Relaxed structures: ScGaN2

One point defect at a time was put into ScGaN2: Sc vacancy; Ga-on-Sc antisite; N interstitial. The perfect cell has 36 atoms. Its lattice was held, and the atoms relaxed.

A neutral Sc vacancy in ScGaN2 (P3m1), 36-atom cell, spin-polarized, relaxed in r2SCAN (VASP):
{"group": "R3m", "cell": {"a": 10.118, "c": 15.798}, "sites": [["Ga", "9b", 0.1066, 0.5533, 0.0006], ["Ga", "9b", 0.1076, 0.2152, 0.9991], ["Ga", "9b", 0.1095, 0.5548, 0.332], ["N", "3a", 0, 0, 0.313], ["N", "3a", 0, 0, 0.6329], ["N", "3a", 0, 0, 0.9588], ["N", "9b", 0.1098, 0.5549, 0.1243], ["N", "9b", 0.11, 0.22, 0.1201], ["N", "9b", 0.1101, 0.5551, 0.4549], ["N", "18c", 0.0003, 0.333, 0.9651], ["Sc", "3a", 0, 0, 0.4975], ["Sc", "3a", 0, 0, 0.8241], ["Sc", "18c", 0.0051, 0.3362, 0.8296]]}

A neutral Ga-on-Sc antisite in ScGaN2 (P3m1), 36-atom cell, relaxed in r2SCAN (VASP):
{"group": "R3m", "cell": {"a": 10.118, "c": 15.798}, "sites": [["Ga", "3a", 0, 0, 0.1657], ["Ga", "9b", 0.1087, 0.2174, 0.0007], ["Ga", "9b", 0.1094, 0.5547, 0.3328], ["Ga", "9b", 0.1107, 0.2213, 0.3324], ["N", "3a", 0, 0, 0.2929], ["N", "3a", 0, 0, 0.6335], ["N", "3a", 0, 0, 0.961], ["N", "9b", 0.1046, 0.2092, 0.1246], ["N", "9b", 0.1092, 0.5546, 0.4558], ["N", "9b", 0.1106, 0.2211, 0.456], ["N", "18c", 0.0005, 0.3347, 0.6319], ["Sc", "3a", 0, 0, 0.4982], ["Sc", "3a", 0, 0, 0.8259], ["Sc", "18c", 0.0026, 0.3359, 0.829]]}

A neutral Ga-on-Sc antisite in ScGaN2 (P3m1), 36-atom cell, relaxed in PBEsol (VASP):
{"group": "R3m", "cell": {"a": 10.077, "c": 15.705}, "sites": [["Ga", "3a", 0, 0, 0.1657], ["Ga", "9b", 0.1087, 0.2174, 0.0004], ["Ga", "9b", 0.1092, 0.5546, 0.3326], ["Ga", "9b", 0.1106, 0.2213, 0.3323], ["N", "3a", 0, 0, 0.2931], ["N", "3a", 0, 0, 0.6337], ["N", "3a", 0, 0, 0.9607], ["N", "9b", 0.1048, 0.2096, 0.1248], ["N", "9b", 0.1091, 0.5545, 0.4562], ["N", "9b", 0.1105, 0.221, 0.4565], ["N", "18c", 0.0004, 0.3346, 0.6317], ["Sc", "3a", 0, 0, 0.4985], ["Sc", "3a", 0, 0, 0.8256], ["Sc", "18c", 0.0001, 0.3309, 0.1624]]}

A neutral N interstitial in ScGaN2 (P3m1), 36-atom cell, spin-polarized, relaxed in r2SCAN (VASP):
37
Lattice="0 5.8418 5.2661 -5.0591 2.9209 -5.2661 -5.0591 -2.9209 5.2661" pbc="T T T"
Sc -5.05 2.962 -2.936
N -5.675 3.323 -0.995
N -4.517 2.654 -0.765
Ga -1.691 1.023 -0.074
Ga -4.951 0.863 0.033
Ga -8.402 1.064 -0.018
Ga -3.182 3.926 0.033
Ga -5.082 6.814 -0.018
Ga -7.003 4.09 0.107
N -1.745 1.054 1.811
N -5.033 1.03 1.943
N -8.388 1.078 1.897
N -3.368 3.913 1.943
N -5.087 6.795 1.897
N -6.752 3.945 1.996
Sc -6.75 0.062 2.546
Sc -3.388 5.885 2.546
Sc -3.336 0.068 2.603
Sc -1.687 2.925 2.603
Sc -8.448 2.965 2.615
Sc -5.055 2.965 2.61
Sc -6.752 5.904 2.615
N -6.657 0.058 4.673
N -3.458 0.091 4.737
N -8.418 2.93 4.747
N -1.768 3.019 4.737
N -3.339 5.805 4.673
N -6.706 5.895 4.747
N -5.069 2.973 4.753
Ga -5.08 1.028 5.304
Ga -6.746 3.941 5.286
Ga -3.39 3.955 5.304
N -6.752 3.945 7.223
N -5.076 1.026 7.255
N -3.386 3.953 7.255
Sc -5.07 2.974 7.875
N -5.025 2.948 10.023

A neutral N interstitial in ScGaN2 (P3m1), 36-atom cell, spin-polarized, relaxed in PBEsol (VASP):
37
Lattice="0 5.8178 5.235 -5.0383 2.9089 -5.235 -5.0383 -2.9089 5.235" pbc="T T T"
Sc -5.032 2.951 -2.94
N -5.655 3.311 -1.012
N -4.508 2.649 -0.773
Ga -1.687 1.02 -0.084
Ga -4.928 0.858 0.035
Ga -8.365 1.062 -0.023
Ga -3.167 3.909 0.035
Ga -5.062 6.782 -0.023
Ga -6.967 4.069 0.106
N -1.742 1.052 1.797
N -5.009 1.028 1.94
N -8.352 1.076 1.889
N -3.354 3.894 1.94
N -5.068 6.764 1.889
N -6.719 3.926 1.992
Sc -6.723 0.062 2.527
Sc -3.375 5.861 2.527
Sc -3.319 0.068 2.591
Sc -1.678 2.91 2.591
Sc -8.413 2.953 2.602
Sc -5.032 2.952 2.604
Sc -6.724 5.879 2.602
N -6.63 0.059 4.64
N -3.326 5.782 4.64
N -3.444 0.093 4.71
N -8.383 2.916 4.721
N -5.048 2.961 4.731
N -1.762 3.006 4.71
N -6.677 5.871 4.721
Ga -5.06 1.024 5.275
Ga -6.719 3.926 5.252
Ga -3.377 3.939 5.275
N -5.056 1.022 7.222
N -6.724 3.928 7.188
N -3.372 3.937 7.222
Sc -5.049 2.962 7.832
N -5.004 2.935 9.967
